Relaxed structures: HfTaNi6

Biaxial strain was applied to HfTaNi6 in the (11-20) plane. Positive strain is tensile. The atoms and the rest of the lattice relaxed, so that the only stress is the imposed one.

HfTaNi6 (P-6m2), -1% biaxial strain in the (11-20) plane, relaxed in PBEsol (VASP):
{"group": "Amm2", "cell": {"a": 4.208, "b": 5.173, "c": 8.797}, "sites": [["Hf", "2a", 0, 0, 0.3344], ["Ni", "2a", 0, 0, 0.8382], ["Ni", "2b", 0.5, 0, 0.1585], ["Ni", "4d", 0, 0.2425, 0.0816], ["Ni", "4e", 0.5, 0.2368, 0.9201], ["Ta", "2b", 0.5, 0, 0.6656]]}

HfTaNi6 (P-6m2), +1% biaxial strain in the (11-20) plane, relaxed in PBEsol (VASP):
{"group": "Amm2", "cell": {"a": 4.293, "b": 5.092, "c": 8.974}, "sites": [["Hf", "2a", 0, 0, 0.6677], ["Ni", "2a", 0, 0, 0.1625], ["Ni", "2b", 0.5, 0, 0.8413], ["Ni", "4d", 0, 0.2439, 0.9194], ["Ni", "4e", 0.5, 0.2389, 0.0788], ["Ta", "2b", 0.5, 0, 0.3323]]}

HfTaNi6 (P-6m2), +2% biaxial strain in the (11-20) plane, relaxed in PBEsol (VASP):
{"group": "Amm2", "cell": {"a": 4.336, "b": 5.058, "c": 9.063}, "sites": [["Hf", "2a", 0, 0, 0.6687], ["Ni", "2a", 0, 0, 0.1627], ["Ni", "2b", 0.5, 0, 0.8414], ["Ni", "4d", 0, 0.2446, 0.9197], ["Ni", "4e", 0.5, 0.2399, 0.0783], ["Ta", "2b", 0.5, 0, 0.3313]]}

HfTaNi6 (P-6m2), +2% biaxial strain in the (11-20) plane, other dimensions held, relaxed in PBEsol (VASP):
{"group": "Amm2", "cell": {"a": 4.336, "b": 5.13, "c": 9.063}, "sites": [["Hf", "2a", 0, 0, 0.6678], ["Ni", "2a", 0, 0, 0.1627], ["Ni", "2b", 0.5, 0, 0.8415], ["Ni", "4d", 0, 0.2443, 0.9193], ["Ni", "4e", 0.5, 0.2389, 0.0786], ["Ta", "2b", 0.5, 0, 0.3322]]}
